Relaxed structures: Hf2IrAl8

In Hf2IrAl8, a fraction x of the Hf atoms was replaced by Ti. Every composition used one cell of 22 atoms with 4 of these sites, and the atoms and the lattice relaxed.

Hf2IrAl8 (P4/mmm), relaxed in r2SCAN (our DFT code):
{"group": "P4/mmm", "cell": {"a": 4.146, "c": 10.76}, "sites": [["Al", "2e", 0, 0.5, 0.5], ["Al", "2h", 0.5, 0.5, 0.3116], ["Al", "4i", 0, 0.5, 0.1277], ["Hf", "2g", 0, 0, 0.3145], ["Ir", "1a", 0, 0, 0]]}

Hf2IrAl8 (P4/mmm), relaxed in PBEsol (VASP):
{"group": "P4/mmm", "cell": {"a": 4.139, "c": 10.746}, "sites": [["Al", "2e", 0, 0.5, 0.5], ["Al", "2h", 0.5, 0.5, 0.3119], ["Al", "4i", 0, 0.5, 0.1281], ["Hf", "2g", 0, 0, 0.3143], ["Ir", "1a", 0, 0, 0]]}

Hf2IrAl8 (P4/mmm), relaxed in PBEsol+D3(BJ)-ATM (our DFT code):
{"group": "P4/mmm", "cell": {"a": 4.097, "c": 10.656}, "sites": [["Al", "2e", 0, 0.5, 0.5], ["Al", "2h", 0.5, 0.5, 0.3122], ["Al", "4i", 0, 0.5, 0.1289], ["Hf", "2g", 0, 0, 0.3148], ["Ir", "1a", 0, 0, 0]]}

Hf2IrAl8 (P4/mmm), relaxed in r2SCAN+D3(BJ)-ATM (our DFT code):
{"group": "P4/mmm", "cell": {"a": 4.13, "c": 10.727}, "sites": [["Al", "2e", 0, 0.5, 0.5], ["Al", "2h", 0.5, 0.5, 0.3118], ["Al", "4i", 0, 0.5, 0.128], ["Hf", "2g", 0, 0, 0.3146], ["Ir", "1a", 0, 0, 0]]}

Hf2IrAl8 (P4/mmm), relaxed in HSE06 (our DFT code):
{"group": "P4/mmm", "cell": {"a": 4.152, "c": 10.771}, "sites": [["Al", "2e", 0, 0.5, 0.5], ["Al", "2h", 0.5, 0.5, 0.311], ["Al", "4i", 0, 0.5, 0.1266], ["Hf", "2g", 0, 0, 0.314], ["Ir", "1a", 0, 0, 0]]}

Hf3TiIr2Al16 (I4mm), relaxed in PBEsol (VASP):
{"group": "I4mm", "cell": {"a": 5.833, "c": 21.379}, "sites": [["Al", "4b", 0, 0.5, 0.1562], ["Al", "4b", 0, 0.5, 0.3435], ["Al", "8c", 0.247, 0.247, 0.2484], ["Al", "8c", 0.2484, 0.2484, 0.0656], ["Al", "8c", 0.2498, 0.2498, 0.4362], ["Hf", "2a", 0, 0, 0.3425], ["Hf", "2a", 0, 0, 0.6574], ["Hf", "2a", 0, 0, 0.8419], ["Ir", "2a", 0, 0, 0.0004], ["Ir", "2a", 0, 0, 0.5009], ["Ti", "2a", 0, 0, 0.157]]}

Hf3TiIr2Al16 (I4mm), relaxed in PBEsol+D3(BJ)-ATM (our DFT code):
{"group": "I4mm", "cell": {"a": 5.773, "c": 21.197}, "sites": [["Al", "4b", 0, 0.5, 0.1563], ["Al", "4b", 0, 0.5, 0.3433], ["Al", "8c", 0.2469, 0.2469, 0.2484], ["Al", "8c", 0.2483, 0.2483, 0.066], ["Al", "8c", 0.2498, 0.2498, 0.4358], ["Hf", "2a", 0, 0, 0.3423], ["Hf", "2a", 0, 0, 0.6577], ["Hf", "2a", 0, 0, 0.8417], ["Ir", "2a", 0, 0, 0.0004], ["Ir", "2a", 0, 0, 0.501], ["Ti", "2a", 0, 0, 0.1572]]}

Hf3TiIr2Al16 (I4mm), relaxed in r2SCAN+D3(BJ)-ATM (our DFT code):
{"group": "I4mm", "cell": {"a": 5.82, "c": 21.342}, "sites": [["Al", "4b", 0, 0.5, 0.1561], ["Al", "4b", 0, 0.5, 0.3435], ["Al", "8c", 0.247, 0.247, 0.2484], ["Al", "8c", 0.2483, 0.2483, 0.0655], ["Al", "8c", 0.2498, 0.2498, 0.4363], ["Hf", "2a", 0, 0, 0.3425], ["Hf", "2a", 0, 0, 0.6575], ["Hf", "2a", 0, 0, 0.8418], ["Ir", "2a", 0, 0, 0.0004], ["Ir", "2a", 0, 0, 0.5009], ["Ti", "2a", 0, 0, 0.1572]]}

Hf3TiIr2Al16 (I4mm), relaxed in HSE06 (our DFT code):
{"group": "I4mm", "cell": {"a": 5.848, "c": 21.43}, "sites": [["Al", "4b", 0, 0.5, 0.1557], ["Al", "4b", 0, 0.5, 0.3439], ["Al", "8c", 0.2465, 0.2465, 0.2482], ["Al", "8c", 0.248, 0.248, 0.0649], ["Al", "8c", 0.2497, 0.2497, 0.437], ["Hf", "2a", 0, 0, 0.3428], ["Hf", "2a", 0, 0, 0.6573], ["Hf", "2a", 0, 0, 0.842], ["Ir", "2a", 0, 0, 0.0003], ["Ir", "2a", 0, 0, 0.501], ["Ti", "2a", 0, 0, 0.1572]]}

HfTiIrAl8 (I4/mmm), relaxed in PBEsol (VASP):
{"group": "I4/mmm", "cell": {"a": 5.809, "c": 21.297}, "sites": [["Al", "8f", 0.25, 0.25, 0.25], ["Al", "8g", 0, 0.5, 0.1566], ["Al", "16m", 0.2486, 0.2486, 0.0653], ["Hf", "4e", 0, 0, 0.3423], ["Ir", "2a", 0, 0, 0], ["Ir", "2b", 0, 0, 0.5], ["Ti", "4e", 0, 0, 0.1578]]}

HfTiIrAl8 (I4/mmm), relaxed in PBEsol+D3(BJ)-ATM (our DFT code):
{"group": "I4/mmm", "cell": {"a": 5.749, "c": 21.106}, "sites": [["Al", "8f", 0.25, 0.25, 0.25], ["Al", "8g", 0, 0.5, 0.1569], ["Al", "16m", 0.2486, 0.2486, 0.0657], ["Hf", "4e", 0, 0, 0.3421], ["Ir", "2a", 0, 0, 0], ["Ir", "2b", 0, 0, 0.5], ["Ti", "4e", 0, 0, 0.158]]}

HfTiIrAl8 (I4/mmm), relaxed in r2SCAN+D3(BJ)-ATM (our DFT code):
{"group": "I4/mmm", "cell": {"a": 5.796, "c": 21.251}, "sites": [["Al", "8f", 0.25, 0.25, 0.25], ["Al", "8g", 0, 0.5, 0.1566], ["Al", "16m", 0.2486, 0.2486, 0.0652], ["Hf", "4e", 0, 0, 0.3423], ["Ir", "2a", 0, 0, 0], ["Ir", "2b", 0, 0, 0.5], ["Ti", "4e", 0, 0, 0.158]]}

HfTiIrAl8 (I4/mmm), relaxed in HSE06 (our DFT code):
{"group": "I4/mmm", "cell": {"a": 5.821, "c": 21.34}, "sites": [["Al", "8f", 0.25, 0.25, 0.25], ["Al", "8g", 0, 0.5, 0.1563], ["Al", "16m", 0.2484, 0.2484, 0.0646], ["Hf", "4e", 0, 0, 0.3426], ["Ir", "2a", 0, 0, 0], ["Ir", "2b", 0, 0, 0.5], ["Ti", "4e", 0, 0, 0.158]]}

HfTi3Ir2Al16 (I4mm), relaxed in PBEsol (VASP):
{"group": "I4mm", "cell": {"a": 5.786, "c": 21.159}, "sites": [["Al", "4b", 0, 0.5, 0.1569], ["Al", "4b", 0, 0.5, 0.3427], ["Al", "8c", 0.247, 0.247, 0.7482], ["Al", "8c", 0.2484, 0.2484, 0.935], ["Al", "8c", 0.2498, 0.2498, 0.5669], ["Hf", "2a", 0, 0, 0.3413], ["Ir", "2a", 0, 0, 0.001], ["Ir", "2a", 0, 0, 0.5005], ["Ti", "2a", 0, 0, 0.1581], ["Ti", "2a", 0, 0, 0.6576], ["Ti", "2a", 0, 0, 0.8417]]}

HfTi3Ir2Al16 (I4mm), relaxed in PBEsol+D3(BJ)-ATM (our DFT code):
{"group": "I4mm", "cell": {"a": 5.725, "c": 20.976}, "sites": [["Al", "4b", 0, 0.5, 0.1571], ["Al", "4b", 0, 0.5, 0.3425], ["Al", "8c", 0.247, 0.247, 0.7482], ["Al", "8c", 0.2484, 0.2484, 0.9345], ["Al", "8c", 0.2498, 0.2498, 0.5674], ["Hf", "2a", 0, 0, 0.3411], ["Ir", "2a", 0, 0, 0.0011], ["Ir", "2a", 0, 0, 0.5006], ["Ti", "2a", 0, 0, 0.1583], ["Ti", "2a", 0, 0, 0.6577], ["Ti", "2a", 0, 0, 0.8415]]}

HfTi3Ir2Al16 (I4mm), relaxed in r2SCAN+D3(BJ)-ATM (our DFT code):
{"group": "I4mm", "cell": {"a": 5.773, "c": 21.117}, "sites": [["Al", "4b", 0, 0.5, 0.1569], ["Al", "4b", 0, 0.5, 0.3426], ["Al", "8c", 0.2471, 0.2471, 0.7482], ["Al", "8c", 0.2484, 0.2484, 0.9351], ["Al", "8c", 0.2498, 0.2498, 0.5668], ["Hf", "2a", 0, 0, 0.3413], ["Ir", "2a", 0, 0, 0.001], ["Ir", "2a", 0, 0, 0.5005], ["Ti", "2a", 0, 0, 0.1583], ["Ti", "2a", 0, 0, 0.6577], ["Ti", "2a", 0, 0, 0.8416]]}

HfTi3Ir2Al16 (I4mm), relaxed in HSE06 (our DFT code):
{"group": "I4mm", "cell": {"a": 5.794, "c": 21.208}, "sites": [["Al", "4b", 0, 0.5, 0.1565], ["Al", "4b", 0, 0.5, 0.343], ["Al", "8c", 0.2468, 0.2468, 0.7481], ["Al", "8c", 0.2481, 0.2481, 0.9357], ["Al", "8c", 0.2497, 0.2497, 0.5663], ["Hf", "2a", 0, 0, 0.3416], ["Ir", "2a", 0, 0, 0.0011], ["Ir", "2a", 0, 0, 0.5004], ["Ti", "2a", 0, 0, 0.1582], ["Ti", "2a", 0, 0, 0.6576], ["Ti", "2a", 0, 0, 0.8417]]}

Ti2IrAl8 (P4/mmm), relaxed in r2SCAN (our DFT code):
{"group": "P4/mmm", "cell": {"a": 4.079, "c": 10.546}, "sites": [["Al", "2e", 0, 0.5, 0.5], ["Al", "2h", 0.5, 0.5, 0.3148], ["Al", "4i", 0, 0.5, 0.1328], ["Ir", "1a", 0, 0, 0], ["Ti", "2g", 0, 0, 0.317]]}

Ti2IrAl8 (P4/mmm), relaxed in PBEsol (VASP):
{"group": "P4/mmm", "cell": {"a": 4.072, "c": 10.533}, "sites": [["Al", "2e", 0, 0.5, 0.5], ["Al", "2h", 0.5, 0.5, 0.3149], ["Al", "4i", 0, 0.5, 0.1333], ["Ir", "1a", 0, 0, 0], ["Ti", "2g", 0, 0, 0.317]]}

Ti2IrAl8 (P4/mmm), relaxed in PBEsol+D3(BJ)-ATM (our DFT code):
{"group": "P4/mmm", "cell": {"a": 4.029, "c": 10.435}, "sites": [["Al", "2e", 0, 0.5, 0.5], ["Al", "2h", 0.5, 0.5, 0.3154], ["Al", "4i", 0, 0.5, 0.1344], ["Ir", "1a", 0, 0, 0], ["Ti", "2g", 0, 0, 0.3174]]}

Ti2IrAl8 (P4/mmm), relaxed in r2SCAN+D3(BJ)-ATM (our DFT code):
{"group": "P4/mmm", "cell": {"a": 4.063, "c": 10.508}, "sites": [["Al", "2e", 0, 0.5, 0.5], ["Al", "2h", 0.5, 0.5, 0.315], ["Al", "4i", 0, 0.5, 0.1332], ["Ir", "1a", 0, 0, 0], ["Ti", "2g", 0, 0, 0.3171]]}

Ti2IrAl8 (P4/mmm), relaxed in HSE06 (our DFT code):
{"group": "P4/mmm", "cell": {"a": 4.075, "c": 10.554}, "sites": [["Al", "2e", 0, 0.5, 0.5], ["Al", "2h", 0.5, 0.5, 0.3144], ["Al", "4i", 0, 0.5, 0.1321], ["Ir", "1a", 0, 0, 0], ["Ti", "2g", 0, 0, 0.3168]]}
